Crystal record: Cd2Pt6Si (C2/m)

Cd2Pt6Si was built from Ca2Pt6Si (C2/m) by replacing Ca by Cd.

Structure relaxed by PBEsol in a DFT program. Also run on that structure: the hybrid HSE06. Relaxed separately: the machine-learned potential PET-OMat-S.

Computing times, on virtual CPUs of a shared Intel Xeon server
Method | k-points | One run
PBEsol | 7×7×6 | 90 s on 1 CPU
r2SCAN | 7×7×6 | 1.9 min on 1 CPU
HSE06 | 7×7×6 | 2.2 min on 8 CPUs
HISS | 7×7×6 | 1.8 min on 8 CPUs
PET-OMat-S | n/a | under 1 s on 1 CPU
One run is the wall time to compute the 9-atom cell from scratch, at fixed geometry with those k-points, plus any analysis of its bands, orbitals and charges, which differs between methods.

HSE06 tends to make a metal's bands too wide and its moments too large, so a GGA is often nearer to measurement. The density of states is a broadened average over interpolated bands, and can be 20% or more from the value at the Fermi level itself.

The crystal is monoclinic (C2/m). Its primitive cell in JSON:
{"lattice_angstrom": [[4.7009, -2.7596, -0.0249], [4.7009, 2.7596, -0.0249], [-1.5339, 0.0, 5.7547]], "species": ["Si", "Cd", "Cd", "Pt", "Pt", "Pt", "Pt", "Pt", "Pt"], "fractional": [[0.0, 0.0, 0.0], [0.3537, 0.3537, 0.136], [0.6463, 0.6463, 0.864], [0.1199, 0.1199, 0.6965], [0.8801, 0.8801, 0.3035], [0.8747, 0.3894, 0.3004], [0.1253, 0.6106, 0.6996], [0.6106, 0.1253, 0.6996], [0.3894, 0.8747, 0.3004]]}

Formation energy (eV/atom): PBEsol gives −0.348, PET-OMat-S gives −0.375
Volume per atom (Å³): PBEsol gives 16.57, PET-OMat-S gives 17.25
Bulk modulus (GPa): PBEsol gives 188, PET-OMat-S gives 159
Density of states at E_F (states/eV per atom): PBEsol gives 0.45, HSE06 gives 0.34
Shear modulus (GPa): PBEsol gives 49, PET-OMat-S gives 42

It has no band gap in PBEsol, and the states at the Fermi level are mainly Pt d. It has none in HSE06 or HISS either. With 9×9×7 k-points in place of 7×7×6, PBEsol gives a density of states at E_F of 0.41 states/eV per atom.

At 0 K, PBEsol finds no imaginary vibration at the zone centre.